Relaxed structures: TiSi

Shear strain was applied to TiSi between [001] and [010]. The strain is the decrease of the right angle between them, in hundredths of a radian. Only the atoms relaxed in the strained cells.

TiSi (Pnma), relaxed in HSE06:
{"group": "Pnma", "cell": {"a": 6.466, "b": 3.616, "c": 4.982}, "sites": [["Si", "4c", 0.0452, 0.25, 0.6454], ["Ti", "4c", 0.1743, 0.25, 0.1276]]}

TiSi (Pnma), +2.25% shear strain between [001] and [010], relaxed in r2SCAN:
{"group": "P2_1/c", "cell": {"a": 3.636, "b": 6.501, "c": 6.106, "beta": 125.24}, "sites": [["Si", "4e", 0.1061, 0.0439, 0.3552], ["Ti", "4e", 0.3803, 0.6761, 0.6286]]}

TiSi (Pnma), +2.25% shear strain between [001] and [010], relaxed in PBEsol:
{"group": "P2_1/c", "cell": {"a": 3.623, "b": 6.452, "c": 6.079, "beta": 125.28}, "sites": [["Si", "4e", 0.1044, 0.0441, 0.3535], ["Ti", "4e", 0.3812, 0.6762, 0.6294]]}

TiSi (Pnma), +2.25% shear strain between [001] and [010], relaxed in HSE06:
{"group": "P2_1/c", "cell": {"a": 3.616, "b": 6.465, "c": 6.09, "beta": 125.13}, "sites": [["Si", "4e", 0.1053, 0.0452, 0.3545], ["Ti", "4e", 0.3794, 0.6744, 0.6276]]}

TiSi (Pnma), +4.5% shear strain between [001] and [010], relaxed in r2SCAN:
{"group": "P2_1/c", "cell": {"a": 3.636, "b": 6.501, "c": 6.04, "beta": 124.39}, "sites": [["Si", "4e", 0.1067, 0.0439, 0.3549], ["Ti", "4e", 0.3821, 0.6763, 0.6287]]}

TiSi (Pnma), +4.5% shear strain between [001] and [010], relaxed in PBEsol:
{"group": "P2_1/c", "cell": {"a": 3.623, "b": 6.452, "c": 6.013, "beta": 124.43}, "sites": [["Si", "4e", 0.105, 0.0442, 0.3532], ["Ti", "4e", 0.3831, 0.6764, 0.6294]]}

TiSi (Pnma), +4.5% shear strain between [001] and [010], relaxed in HSE06:
{"group": "P2_1/c", "cell": {"a": 3.617, "b": 6.465, "c": 6.024, "beta": 124.28}, "sites": [["Si", "4e", 0.1057, 0.0451, 0.3541], ["Ti", "4e", 0.3813, 0.6746, 0.6277]]}

TiSi (Pnma), +6.75% shear strain between [001] and [010], relaxed in r2SCAN:
{"group": "P2_1/c", "cell": {"a": 3.638, "b": 6.501, "c": 5.975, "beta": 123.54}, "sites": [["Si", "4e", 0.1071, 0.044, 0.3544], ["Ti", "4e", 0.3839, 0.6766, 0.6287]]}

TiSi (Pnma), +6.75% shear strain between [001] and [010], relaxed in PBEsol:
{"group": "P2_1/c", "cell": {"a": 3.624, "b": 6.452, "c": 5.948, "beta": 123.58}, "sites": [["Si", "4e", 0.1053, 0.0442, 0.3527], ["Ti", "4e", 0.385, 0.6767, 0.6295]]}

TiSi (Pnma), +6.75% shear strain between [001] and [010], relaxed in HSE06:
{"group": "P2_1/c", "cell": {"a": 3.618, "b": 6.465, "c": 5.959, "beta": 123.42}, "sites": [["Si", "4e", 0.1059, 0.0451, 0.3535], ["Ti", "4e", 0.3832, 0.675, 0.6279]]}
